Relaxed structures: MnSe

Biaxial strain was applied to MnSe in the (0001) plane. Positive strain is tensile. The atoms and the rest of the lattice relaxed, so that the only stress is the imposed one.

MnSe (P63/mmc), +3% biaxial strain in the (0001) plane, spin-polarized, relaxed in PBE (GPAW):
{"group": "P6_3/mmc", "cell": {"a": 3.898, "c": 6.026}, "sites": [["Mn", "2a", 0, 0, 0], ["Se", "2c", "1/3", "2/3", 0.25]]}

MnSe (P63/mmc), +3% biaxial strain in the (0001) plane, other dimensions held, spin-polarized, relaxed in PBE (GPAW):
{"group": "P6_3/mmc", "cell": {"a": 3.898, "c": 6.157}, "sites": [["Mn", "2a", 0, 0, 0], ["Se", "2c", "1/3", "2/3", 0.25]]}
